K3AgF4 (P63/mmc)

K3AgF4 was built from AgF (P63/mmc) by replacing 75% of the Ag by K in an ordered pattern.

Method
VASP relaxed the cell in r2SCAN, with PBE PAW potentials (F, K_sv, Ag), a 520 eV cutoff, Gaussian smearing of 0.1 eV. A copy was also relaxed with the hybrid HSE06 (VASP) and PBEsol (VASP).

Computing times, on virtual CPUs of a shared Intel Xeon server
Method | k-points | One run
r2SCAN (VASP) | 6×6×5 | 4.3 min on 8 CPUs
PBEsol (VASP) | 6×6×5 | 5.6 min on 2 CPUs
HSE06 (VASP) | 2×2×2 | 5.1 min on 12 CPUs
One run is the wall time to compute the 16-atom cell from scratch, at fixed geometry with those k-points, plus any analysis of its bands, orbitals and charges, which differs between methods. Semilocal runs correct the energies, forces and stresses of HSE06 (VASP) for a coarse k-mesh, and a single run's time leaves them out.

The cell's proportions changed by 27% as it relaxed. A machine-learned potential finds that this structure, once disturbed, distorts and gains at least 22 meV per atom. The HSE06 k-mesh is coarse, which can put its gap about 0.1 eV off.

Structure
The crystal is hexagonal (P63/mmc). Its primitive cell in POSCAR format:
K3AgF4
1.0
7.1463 0 0
-3.5732 6.1889 0
0 0 6.3017
F Ag K
8 2 6
Direct
0 0 0
0 0.5 0
0.5 0 0
0.5 0.5 0
0 0 0.5
0 0.5 0.5
0.5 0 0.5
0.5 0.5 0.5
0.1667 0.3333 0.25
0.8333 0.6667 0.75
0.1676 0.8338 0.25
0.6662 0.3324 0.25
0.6662 0.8338 0.25
0.3338 0.1662 0.75
0.3338 0.6676 0.75
0.8324 0.1662 0.75

K has 6 F at 2.59 to 2.60 Å; Ag has 6 F at 2.60 Å.

Properties
Property | Method and value
Band gap (eV) | r2SCAN gives 2.72, HSE06 gives 4.21, PBEsol gives 2.08
Formation energy (eV/atom) | r2SCAN gives −2.451, HSE06 gives −2.331, PBEsol gives −2.210
Volume per atom (Å³) | r2SCAN gives 17.42, HSE06 gives 18.16, PBEsol gives 17.29
Harmonic-mean electron mass (m_e) | r2SCAN gives 0.551, PBEsol gives 0.515

In r2SCAN the gap is direct in this ordered cell; the valence edge is mainly Ag d and F p; the conduction edge is mainly Ag s.

Stability
At 0 K, the machine-learned potential PET-MAD-S 1.6 finds it unstable, with imaginary vibration at the zone centre (down to 140i cm⁻¹).